Relaxed structures: SrCaTi2O6

In SrCaTi2O6, every Ti atom was replaced by Mn, Zr or Hf. Each began in the structure of SrCaTi2O6, and the atoms and the lattice relaxed within its symmetry.

SrCaMn2O6 (P4/mmm), spin-polarized, not the ground state, unstable to distortion according to a learned potential, relaxed in PBEsol (VASP):
{"group": "P4/mmm", "cell": {"a": 5.314, "c": 3.754}, "sites": [["Ca", "1a", 0, 0, 0], ["Mn", "2e", 0, 0.5, 0.5], ["O", "2f", 0, 0.5, 0], ["O", "4k", 0.2456, 0.2456, 0.5], ["Sr", "1c", 0.5, 0.5, 0]]}
